Relaxed structures: ErP

Films of ErP with (001) faces were cut to different thicknesses. Each has the bulk's composition, and bare surfaces. The in-plane lattice was held at the bulk's, and all atoms relaxed.

ErP (Fm-3m), spin-polarized, not the ground state, relaxed in r2SCAN (VASP):
{"group": "Fm-3m", "cell": {"a": 5.604}, "sites": [["Er", "4b", 0, 0, 0.5], ["P", "4a", 0, 0, 0]]}

The (001) surface of ErP (Fm-3m), 5.6 Å film, spin-polarized, not the ground state, relaxed in PBEsol (VASP):
4
Lattice="3.9278 0 0 0 3.9278 0 0 0 15.7764" pbc="T T F"
P 1.964 1.964 6.423
Er 0 0 6.576
Er 1.964 1.964 9.201
P 0 0 9.353

The (001) surface of ErP (Fm-3m), 5.6 Å film, spin-polarized, not the ground state, relaxed in r2SCAN (VASP):
4
Lattice="3.9755 0 0 0 3.9755 0 0 0 15.7764" pbc="T T F"
P 1.988 1.988 6.431
Er 0 0 6.587
Er 1.988 1.988 9.189
P 0 0 9.346
